Ca2CoO3 (Immm)

Ca2CoO3 was derived from Ca2CuO3 (Immm) by replacing Cu by Co.

How was it computed?
The geometry is from PBEsol (VASP, 520 eV cutoff) under symmetry constraints. Single-point runs followed with vdW-DF2 (VASP). Values from the machine-learned potential PET-OMat-S follow a separate relaxation.

Computing times, on virtual CPUs of a shared Intel Xeon server
Method | k-points | One run
PBEsol (VASP) | 12×12×12 | 3.9 min on 6 CPUs
vdW-DF2 (VASP) | 12×12×12 | 8.3 min on 2 CPUs
PET-OMat-S | n/a | under 1 s on 1 CPU
One run is the wall time to compute the 6-atom cell from scratch, at fixed geometry with those k-points, plus any analysis of its bands, orbitals and charges, which differs between methods.

PBEsol often misses the gap of magnetic compounds like this one. vdW-DF2 is the second nonlocal van der Waals functional, made for molecules. The density of states is a broadened average over interpolated bands, and can be 20% or more from the value at the Fermi level itself. Bulk Ca2CoO3 was computed with parallel spins. At its relaxed geometry under PBEsol, one antiparallel start ends about 100 meV per magnetic atom higher, and no other order was tried.

Where are the atoms?
data_Ca2CoO3
_symmetry_space_group_name_H-M 'Immm'
_symmetry_Int_Tables_number 71
_cell_length_a 3.284
_cell_length_b 3.598
_cell_length_c 12.062
_cell_angle_alpha 90
_cell_angle_beta 90
_cell_angle_gamma 90
loop_
_atom_site_label
_atom_site_fract_x
_atom_site_fract_y
_atom_site_fract_z
O1 0 0.5 0
O2 0 0 0.1593
Ca1 0 0 0.351
Co1 0 0 0

What does the calculation predict?
Property | Method and value
Formation energy (eV/atom) | PBEsol gives −2.354
Spin moment per atom (μB) | PBEsol gives 0.18, vdW-DF2 gives 0.17
Volume per atom (Å³) | PBEsol gives 11.88, PET-OMat-S gives 12.53
Bulk modulus (GPa) | PET-OMat-S gives 115
Density of states at E_F (states/eV per atom) | PBEsol gives 0.52, vdW-DF2 gives 0.45

It has no band gap in PBEsol, and the states at the Fermi level are mainly Co d. PBEsol+DMFT in the program w2dynamics has no result, as its Monte Carlo chains stayed in different states.

What is known of its stability?
At 0 K, PET-OMat-S finds no imaginary vibration in a supercell of 24 atoms.